Relaxed structures: TiAgAl2

In TiAgAl2, every Ag atom was replaced by Cu, Rh or Pt. Each began in the structure of TiAgAl2, and the atoms and the lattice relaxed within its symmetry.

TiAgAl2 (P3m1), relaxed in PBEsol (our DFT code):
{"group": "P3m1", "cell": {"a": 2.861, "c": 9.142}, "sites": [["Ag", "1c", "2/3", "1/3", 0.6303], ["Al", "1a", 0, 0, 0.8765], ["Al", "1c", "2/3", "1/3", 0.1243], ["Ti", "1a", 0, 0, 0.3689]]}

TiAgAl2 (P3m1), relaxed in LDA (VASP):
{"group": "P3m1", "cell": {"a": 2.833, "c": 9.065}, "sites": [["Ag", "1c", "2/3", "1/3", 0.6301], ["Al", "1a", 0, 0, 0.8758], ["Al", "1c", "2/3", "1/3", 0.1246], ["Ti", "1a", 0, 0, 0.3695]]}

TiCuAl2 (P3m1), relaxed in r2SCAN (our DFT code):
{"group": "P3m1", "cell": {"a": 2.81, "c": 8.771}, "sites": [["Al", "1a", 0, 0, 0.8609], ["Al", "1c", "2/3", "1/3", 0.1223], ["Cu", "1c", "2/3", "1/3", 0.6338], ["Ti", "1a", 0, 0, 0.383]]}

TiRhAl2 (P3m1), relaxed in LDA (VASP):
{"group": "P3m1", "cell": {"a": 2.864, "c": 8.357}, "sites": [["Al", "1a", 0, 0, 0.8575], ["Al", "1c", "2/3", "1/3", 0.1254], ["Rh", "1c", "2/3", "1/3", 0.6281], ["Ti", "1a", 0, 0, 0.389]]}

TiRhAl2 (P3m1), relaxed in r2SCAN (our DFT code):
{"group": "P3m1", "cell": {"a": 2.898, "c": 8.418}, "sites": [["Al", "1a", 0, 0, 0.8579], ["Al", "1c", "2/3", "1/3", 0.1235], ["Rh", "1c", "2/3", "1/3", 0.6298], ["Ti", "1a", 0, 0, 0.3889]]}

TiPtAl2 (P3m1), relaxed in r2SCAN (our DFT code):
{"group": "P3m1", "cell": {"a": 2.888, "c": 8.669}, "sites": [["Al", "1a", 0, 0, 0.8636], ["Al", "1c", "2/3", "1/3", 0.1228], ["Pt", "1c", "2/3", "1/3", 0.6337], ["Ti", "1a", 0, 0, 0.3799]]}

TiRhAl2 (P3m1), held on the lattice of TiAgAl2, relaxed in PBEsol (our DFT code):
{"group": "P3m1", "cell": {"a": 2.861, "c": 9.142}, "sites": [["Al", "1a", 0, 0, 0.8493], ["Al", "1c", "2/3", "1/3", 0.1313], ["Rh", "1c", "2/3", "1/3", 0.6277], ["Ti", "1a", 0, 0, 0.3917]]}

TiRhAl2 (P3m1), held on the lattice of TiAgAl2, relaxed in r2SCAN (our DFT code):
{"group": "P3m1", "cell": {"a": 2.872, "c": 9.197}, "sites": [["Al", "1a", 0, 0, 0.8503], ["Al", "1c", "2/3", "1/3", 0.129], ["Rh", "1c", "2/3", "1/3", 0.6297], ["Ti", "1a", 0, 0, 0.3909]]}
